Relaxed structures: WSeTe

Biaxial strain was applied to a sheet of WSeTe in its plane. Positive strain is tensile. Only the atoms relaxed in the strained cells.

A sheet of WSeTe, -0.5% biaxial strain in its plane, relaxed in PBEsol (GPAW):
3
Lattice="-1.6804 2.9105 0 -1.6804 -2.9105 0 0 0 16.5148" pbc="T T F"
Te -1.68 0.97 6.507
W -1.68 -0.97 8.381
Se -1.68 0.97 10.01

A sheet of WSeTe, +0.5% biaxial strain in its plane, relaxed in PBEsol (GPAW):
3
Lattice="-1.6972 2.9397 0 -1.6972 -2.9397 0 0 0 16.5148" pbc="T T F"
Te -1.697 0.98 6.521
W -1.697 -0.98 8.381
Se -1.697 0.98 9.996
